Relaxed structures: Ru3NiAl6

One point defect at a time was put into Ru3NiAl6: Al vacancy (site 1 of 6); Al vacancy (site 2 of 6). The perfect cell has 30 atoms. Its lattice was held, and the atoms relaxed.

A neutral Al vacancy (site 1 of 6) in Ru3NiAl6 (Amm2), 30-atom cell, relaxed in r2SCAN:
29
Lattice="4.3162 4.3168 0 4.3162 -2.1584 -7.1502 -4.3162 2.1584 -7.1502" pbc="T T T"
Al 2.158 2.158 -14.256
Al 0 0 -11.723
Al 2.158 2.158 -11.542
Al 2.142 -0.003 -9.929
Al -0.015 2.135 -9.93
Al 4.331 2.182 -9.93
Al 2.174 4.32 -9.929
Ru 2.158 2.158 -8.664
Ni 0 0 -8.597
Ni 4.308 0.041 -8.64
Ru -2.135 2.146 -8.639
Ru 6.451 2.171 -8.639
Ni 0.008 4.276 -8.64
Al 2.187 -0.01 -7.115
Al 0.015 2.163 -7.124
Al 4.301 2.154 -7.124
Al 2.129 4.327 -7.115
Ru 0 0 -5.689
Ru 4.307 0.009 -5.67
Ru -2.133 2.151 -5.656
Ru 2.158 2.158 -5.659
Ru 6.45 2.166 -5.656
Ru 0.009 4.308 -5.67
Al 2.137 0.003 -4.372
Al -0.009 2.166 -4.42
Al 4.326 2.151 -4.42
Al 2.179 4.314 -4.372
Al 0 0 -2.657
Al 2.158 2.158 -2.741

A neutral Al vacancy (site 1 of 6) in Ru3NiAl6 (Amm2), 30-atom cell, relaxed in PBEsol:
29
Lattice="4.3148 4.3151 0 4.3148 -2.1575 -7.1334 -4.3148 2.1575 -7.1334" pbc="T T T"
Al 2.157 2.158 -14.226
Al 0 0 -11.718
Al 2.157 2.158 -11.518
Al 2.137 -0.004 -9.903
Al -0.014 2.132 -9.908
Al 4.329 2.183 -9.908
Al 2.178 4.319 -9.903
Ni 0 0 -8.573
Ni 4.305 0.044 -8.616
Ru -2.127 2.145 -8.612
Ru 2.157 2.158 -8.645
Ru 6.442 2.17 -8.612
Ni 0.01 4.271 -8.616
Al 2.19 -0.011 -7.103
Al 0.02 2.158 -7.111
Al 4.295 2.157 -7.111
Al 2.125 4.326 -7.103
Ru 0 0 -5.683
Ru 4.305 0.014 -5.66
Ru -2.129 2.149 -5.651
Ru 6.444 2.166 -5.651
Ru 0.01 4.301 -5.66
Ru 2.157 2.158 -5.646
Al 2.132 0.003 -4.36
Al -0.009 2.158 -4.406
Al 4.324 2.157 -4.406
Al 2.183 4.312 -4.36
Al 2.157 2.158 -2.73
Al 0 0 -2.616

A neutral Al vacancy (site 2 of 6) in Ru3NiAl6 (Amm2), 30-atom cell, relaxed in r2SCAN:
29
Lattice="4.3162 4.3168 0 4.3162 -2.1584 -7.1502 -4.3162 2.1584 -7.1502" pbc="T T T"
Al 2.158 2.158 -14.275
Al 0 0 -14.204
Al 2.158 2.158 -11.568
Al 2.016 0.01 -10.002
Al 0.006 2.022 -9.993
Al 4.31 2.295 -9.993
Al 2.3 4.307 -10.002
Ni 4.284 0.028 -8.683
Ru -2.142 2.138 -8.671
Ru 2.158 2.158 -8.669
Ru 6.458 2.179 -8.671
Ni 0.032 4.289 -8.683
Ni 0 0 -8.471
Al 2.165 0.006 -7.111
Al 4.339 2.115 -7.089
Al -0.023 2.202 -7.089
Al 2.151 4.311 -7.111
Ru 4.308 -0.014 -5.654
Ru -2.171 2.158 -5.658
Ru 6.488 2.159 -5.658
Ru 0.008 4.331 -5.654
Ru 0 0 -5.625
Ru 2.158 2.158 -5.639
Al 2.162 -0.01 -4.377
Al 4.346 2.133 -4.392
Al -0.03 2.183 -4.392
Al 2.154 4.327 -4.377
Al 0 0 -2.761
Al 2.158 2.158 -2.77

A neutral Al vacancy (site 2 of 6) in Ru3NiAl6 (Amm2), 30-atom cell, relaxed in PBEsol:
29
Lattice="4.3148 4.3151 0 4.3148 -2.1575 -7.1334 -4.3148 2.1575 -7.1334" pbc="T T T"
Al 0 0 -14.174
Al 2.157 2.158 -14.246
Al 2.157 2.158 -11.54
Al 2.007 0.01 -9.977
Al 0.006 2.015 -9.967
Al 4.309 2.3 -9.967
Al 2.308 4.305 -9.977
Ni 4.277 0.033 -8.669
Ni 0.038 4.282 -8.669
Ru -2.14 2.135 -8.647
Ru 2.157 2.158 -8.647
Ru 6.455 2.18 -8.647
Ni 0 0 -8.441
Al 2.167 0.007 -7.099
Al 4.336 2.11 -7.077
Al -0.021 2.205 -7.077
Al 2.148 4.308 -7.099
Ru 0 0 -5.616
Ru 4.307 -0.02 -5.636
Ru -2.175 2.157 -5.648
Ru 2.157 2.158 -5.628
Ru 6.49 2.158 -5.648
Ru 0.008 4.335 -5.636
Al 2.158 -0.01 -4.365
Al 4.346 2.133 -4.382
Al -0.031 2.182 -4.382
Al 2.156 4.325 -4.365
Al 2.157 2.158 -2.757
Al 0 0 -2.745
